Crystal record: CaZrSb2 (R3m)

CaZrSb2 was derived from CaTiSb2 (R3m) by replacing Ti by Zr.

Method
r2SCAN: meta-GGA DFT (our DFT code), gave the structure
PBEsol: plane-wave DFT (our DFT code), relaxed for itself
MACE-MPA-0: machine-learned potential, relaxed for itself
MS0: meta-GGA DFT (VASP), relaxed for itself

Computing times, on virtual CPUs of a shared AMD EPYC server
Method | k-points | One run
r2SCAN (our DFT code) | 11×11×11 | 75 s on 1 CPU
PBEsol (our DFT code) | 11×11×11 | 49 s on 1 CPU
LAK (VASP) | 11×11×11 | not given
MS0 (VASP) | 11×11×11 | not given
HSE12 (our DFT code) | 9×9×9 | 76 s on 8 CPUs
HSE06 (our DFT code) | 9×9×9 | 83 s on 8 CPUs
HSE06 (VASP) | 10×10×10 | not given
MACE-MPA-0 | n/a | under 1 s on 1 CPU
One run is the wall time to compute the 4-atom cell from scratch, at fixed geometry with those k-points, plus any analysis of its bands, orbitals and charges, which differs between methods. HSE06 (VASP) takes its exact exchange from every second k-point along each axis.

MS0 is the first meta-GGA “made simple”. The density of states is a broadened average over interpolated bands, and can be 20% or more from the value at the Fermi level itself.

Structure
The crystal is trigonal (R3m). Its primitive cell in JSON:
{"lattice_angstrom": [[2.1076, 3.6504, 0.0], [-2.1076, 3.6504, 0.0], [0.0, -2.4336, 7.469]], "species": ["Ca", "Zr", "Sb", "Sb"], "fractional": [[0.0004, 0.0004, 0.0013], [0.8301, 0.8301, 0.4904], [0.4239, 0.4239, 0.2718], [0.2394, 0.2394, 0.7183]]}

Properties
Property | Method and value
Formation energy (eV/atom) | r2SCAN gives −0.938, PBEsol gives −0.786, MACE-MPA-0 gives −0.770, MS0 gives −0.787
Volume per atom (Å³) | r2SCAN gives 28.73, PBEsol gives 27.49, MACE-MPA-0 gives 28.78, MS0 gives 28.54
Bulk modulus (GPa) | PBEsol gives 59, MACE-MPA-0 gives 50
Density of states at E_F (states/eV per atom) | r2SCAN gives 0.26, PBEsol gives 0.32, MS0 gives 0.28
Shear modulus (GPa) | PBEsol gives 26, MACE-MPA-0 gives 28
Debye temperature from elasticity (K) | PBEsol gives 235, MACE-MPA-0 gives 245

It has no band gap in r2SCAN, and the states at the Fermi level are mainly Zr d and Sb p. It has none in HSE12 or HSE06 either.

Stability
At 0 K, r2SCAN finds no imaginary vibration at the zone centre.